Relaxed structures: Cd3SSeTe

In Cd3SSeTe, one S atom in 6 was replaced by O, P or Br. All runs used one cell of 36 atoms, in which the atoms and the lattice relaxed.

Cd3SSeTe (P63mc), relaxed in r2SCAN:
{"group": "P6_3mc", "cell": {"a": 4.378, "c": 21.454}, "sites": [["Cd", "2b", "1/3", "2/3", 0.0042], ["Cd", "2b", "1/3", "2/3", 0.341], ["Cd", "2b", "1/3", "2/3", 0.6553], ["S", "2b", "1/3", "2/3", 0.1231], ["Se", "2b", "1/3", "2/3", 0.4645], ["Te", "2b", "1/3", "2/3", 0.7878]]}

Cd3SSeTe (P63mc), relaxed in PBEsol:
{"group": "P6_3mc", "cell": {"a": 4.333, "c": 21.291}, "sites": [["Cd", "2b", "1/3", "2/3", 0.1588], ["Cd", "2b", "1/3", "2/3", 0.4956], ["Cd", "2b", "1/3", "2/3", 0.8447], ["S", "2b", "1/3", "2/3", 0.3768], ["Se", "2b", "1/3", "2/3", 0.0357], ["Te", "2b", "1/3", "2/3", 0.7125]]}

O substituting for S in Cd3SSeTe (P63mc), 1 in 6, relaxed in r2SCAN:
{"group": "P31m", "cell": {"a": 7.532, "c": 21.259}, "sites": [["Cd", "1a", 0, 0, 0.016], ["Cd", "1a", 0, 0, 0.3452], ["Cd", "1a", 0, 0, 0.6529], ["Cd", "2b", "1/3", "2/3", 0.0074], ["Cd", "2b", "1/3", "2/3", 0.3333], ["Cd", "2b", "1/3", "2/3", 0.658], ["Cd", "3c", 0, 0.296, 0.1493], ["Cd", "3c", 0, 0.3281, 0.8447], ["Cd", "3c", 0, 0.34, 0.5029], ["O", "1a", 0, 0, 0.1205], ["S", "2b", "1/3", "2/3", 0.1259], ["S", "3c", 0, 0.3361, 0.6229], ["Se", "1a", 0, 0, 0.468], ["Se", "2b", "1/3", "2/3", 0.459], ["Se", "3c", 0, 0.3279, 0.9693], ["Te", "1a", 0, 0, 0.7867], ["Te", "2b", "1/3", "2/3", 0.7915], ["Te", "3c", 0, 0.3234, 0.2828]]}

O substituting for S in Cd3SSeTe (P63mc), 1 in 6, relaxed in PBEsol:
{"group": "P31m", "cell": {"a": 7.445, "c": 21.155}, "sites": [["Cd", "1a", 0, 0, 0.016], ["Cd", "1a", 0, 0, 0.3462], ["Cd", "1a", 0, 0, 0.6529], ["Cd", "2b", "1/3", "2/3", 0.0077], ["Cd", "2b", "1/3", "2/3", 0.334], ["Cd", "2b", "1/3", "2/3", 0.6579], ["Cd", "3c", 0, 0.2972, 0.1486], ["Cd", "3c", 0, 0.3283, 0.8451], ["Cd", "3c", 0, 0.3404, 0.5034], ["O", "1a", 0, 0, 0.1206], ["S", "2b", "1/3", "2/3", 0.126], ["S", "3c", 0, 0.336, 0.6229], ["Se", "1a", 0, 0, 0.4682], ["Se", "2b", "1/3", "2/3", 0.4588], ["Se", "3c", 0, 0.3282, 0.9689], ["Te", "1a", 0, 0, 0.7864], ["Te", "2b", "1/3", "2/3", 0.791], ["Te", "3c", 0, 0.3226, 0.2825]]}

O substituting for S in Cd3SSeTe (P63mc), 1 in 6, relaxed in HSE06:
{"group": "P31m", "cell": {"a": 7.538, "c": 21.305}, "sites": [["Cd", "1a", 0, 0, 0.0159], ["Cd", "1a", 0, 0, 0.3444], ["Cd", "1a", 0, 0, 0.6538], ["Cd", "2b", "1/3", "2/3", 0.0072], ["Cd", "2b", "1/3", "2/3", 0.3337], ["Cd", "2b", "1/3", "2/3", 0.658], ["Cd", "3c", 0, 0.2966, 0.1498], ["Cd", "3c", 0, 0.3288, 0.8445], ["Cd", "3c", 0, 0.3391, 0.503], ["O", "1a", 0, 0, 0.1203], ["S", "2b", "1/3", "2/3", 0.1254], ["S", "3c", 0, 0.3356, 0.6228], ["Se", "1a", 0, 0, 0.4671], ["Se", "2b", "1/3", "2/3", 0.4592], ["Se", "3c", 0, 0.328, 0.969], ["Te", "1a", 0, 0, 0.7873], ["Te", "2b", "1/3", "2/3", 0.7914], ["Te", "3c", 0, 0.3241, 0.283]]}

P substituting for S in Cd3SSeTe (P63mc), 1 in 6, relaxed in r2SCAN:
{"group": "P31m", "cell": {"a": 7.531, "c": 21.716}, "sites": [["Cd", "1a", 0, 0, 0.0096], ["Cd", "1a", 0, 0, 0.339], ["Cd", "1a", 0, 0, 0.6561], ["Cd", "2b", "1/3", "2/3", 0.0062], ["Cd", "2b", "1/3", "2/3", 0.3445], ["Cd", "2b", "1/3", "2/3", 0.6542], ["Cd", "3c", 0, 0.3252, 0.151], ["Cd", "3c", 0, 0.3302, 0.5048], ["Cd", "3c", 0, 0.3354, 0.8432], ["P", "1a", 0, 0, 0.1241], ["S", "2b", "1/3", "2/3", 0.1231], ["S", "3c", 0, 0.3322, 0.6226], ["Se", "1a", 0, 0, 0.4625], ["Se", "2b", "1/3", "2/3", 0.4663], ["Se", "3c", 0, 0.3342, 0.9628], ["Te", "1a", 0, 0, 0.7874], ["Te", "2b", "1/3", "2/3", 0.7857], ["Te", "3c", 0, 0.3383, 0.2876]]}

P substituting for S in Cd3SSeTe (P63mc), 1 in 6, relaxed in PBEsol:
{"group": "P31m", "cell": {"a": 7.453, "c": 21.519}, "sites": [["Cd", "1a", 0, 0, 0.0098], ["Cd", "1a", 0, 0, 0.3384], ["Cd", "1a", 0, 0, 0.6564], ["Cd", "2b", "1/3", "2/3", 0.0064], ["Cd", "2b", "1/3", "2/3", 0.3445], ["Cd", "2b", "1/3", "2/3", 0.6542], ["Cd", "3c", 0, 0.326, 0.1513], ["Cd", "3c", 0, 0.3297, 0.5049], ["Cd", "3c", 0, 0.3357, 0.8433], ["P", "1a", 0, 0, 0.1245], ["S", "2b", "1/3", "2/3", 0.1234], ["S", "3c", 0, 0.3321, 0.6227], ["Se", "1a", 0, 0, 0.4617], ["Se", "2b", "1/3", "2/3", 0.4662], ["Se", "3c", 0, 0.3338, 0.963], ["Te", "1a", 0, 0, 0.7874], ["Te", "2b", "1/3", "2/3", 0.7855], ["Te", "3c", 0, 0.3389, 0.287]]}

P substituting for S in Cd3SSeTe (P63mc), 1 in 6, relaxed in HSE06:
{"group": "P31m", "cell": {"a": 7.541, "c": 21.752}, "sites": [["Cd", "1a", 0, 0, 0.0088], ["Cd", "1a", 0, 0, 0.3402], ["Cd", "1a", 0, 0, 0.6571], ["Cd", "2b", "1/3", "2/3", 0.0054], ["Cd", "2b", "1/3", "2/3", 0.3446], ["Cd", "2b", "1/3", "2/3", 0.6554], ["Cd", "3c", 0, 0.3256, 0.1503], ["Cd", "3c", 0, 0.3308, 0.5054], ["Cd", "3c", 0, 0.3351, 0.8428], ["P", "1a", 0, 0, 0.1237], ["S", "2b", "1/3", "2/3", 0.1227], ["S", "3c", 0, 0.3325, 0.6227], ["Se", "1a", 0, 0, 0.4629], ["Se", "2b", "1/3", "2/3", 0.466], ["Se", "3c", 0, 0.3342, 0.9626], ["Te", "1a", 0, 0, 0.7877], ["Te", "2b", "1/3", "2/3", 0.7862], ["Te", "3c", 0, 0.3376, 0.2875]]}

Br substituting for S in Cd3SSeTe (P63mc), 1 in 6, relaxed in r2SCAN:
{"group": "P31m", "cell": {"a": 7.668, "c": 21.491}, "sites": [["Br", "1a", 0, 0, 0.1237], ["Cd", "1a", 0, 0, 0.3423], ["Cd", "1a", 0, 0, 0.6548], ["Cd", "1a", 0, 0, 0.9883], ["Cd", "2b", "1/3", "2/3", 0.3446], ["Cd", "2b", "1/3", "2/3", 0.6534], ["Cd", "2b", "1/3", "2/3", 0.9998], ["Cd", "3c", 0, 0.3321, 0.5055], ["Cd", "3c", 0, 0.3351, 0.8384], ["Cd", "3c", 0, 0.3734, 0.1604], ["S", "2b", "1/3", "2/3", 0.1207], ["S", "3c", 0, 0.3326, 0.624], ["Se", "1a", 0, 0, 0.4651], ["Se", "2b", "1/3", "2/3", 0.467], ["Se", "3c", 0, 0.3362, 0.9635], ["Te", "1a", 0, 0, 0.7886], ["Te", "2b", "1/3", "2/3", 0.7871], ["Te", "3c", 0, 0.3347, 0.2906]]}

Br substituting for S in Cd3SSeTe (P63mc), 1 in 6, relaxed in PBEsol:
{"group": "P31m", "cell": {"a": 7.589, "c": 21.308}, "sites": [["Br", "1a", 0, 0, 0.1238], ["Cd", "1a", 0, 0, 0.3423], ["Cd", "1a", 0, 0, 0.6548], ["Cd", "1a", 0, 0, 0.9889], ["Cd", "2b", "1/3", "2/3", 0.0001], ["Cd", "2b", "1/3", "2/3", 0.3445], ["Cd", "2b", "1/3", "2/3", 0.6536], ["Cd", "3c", 0, 0.3322, 0.5056], ["Cd", "3c", 0, 0.3349, 0.8384], ["Cd", "3c", 0, 0.372, 0.1605], ["S", "2b", "1/3", "2/3", 0.1207], ["S", "3c", 0, 0.3327, 0.6241], ["Se", "1a", 0, 0, 0.4651], ["Se", "2b", "1/3", "2/3", 0.4669], ["Se", "3c", 0, 0.3364, 0.9632], ["Te", "1a", 0, 0, 0.7883], ["Te", "2b", "1/3", "2/3", 0.7869], ["Te", "3c", 0, 0.3347, 0.2905]]}

Br substituting for S in Cd3SSeTe (P63mc), 1 in 6, relaxed in HSE06:
{"group": "P31m", "cell": {"a": 7.669, "c": 21.586}, "sites": [["Br", "1a", 0, 0, 0.1228], ["Cd", "1a", 0, 0, 0.3421], ["Cd", "1a", 0, 0, 0.6552], ["Cd", "1a", 0, 0, 0.9896], ["Cd", "2b", "1/3", "2/3", 0.0007], ["Cd", "2b", "1/3", "2/3", 0.3449], ["Cd", "2b", "1/3", "2/3", 0.654], ["Cd", "3c", 0, 0.332, 0.5055], ["Cd", "3c", 0, 0.3349, 0.8378], ["Cd", "3c", 0, 0.3743, 0.1611], ["S", "2b", "1/3", "2/3", 0.1206], ["S", "3c", 0, 0.3326, 0.6237], ["Se", "1a", 0, 0, 0.465], ["Se", "2b", "1/3", "2/3", 0.4672], ["Se", "3c", 0, 0.3359, 0.9621], ["Te", "1a", 0, 0, 0.788], ["Te", "2b", "1/3", "2/3", 0.7866], ["Te", "3c", 0, 0.3352, 0.2913]]}
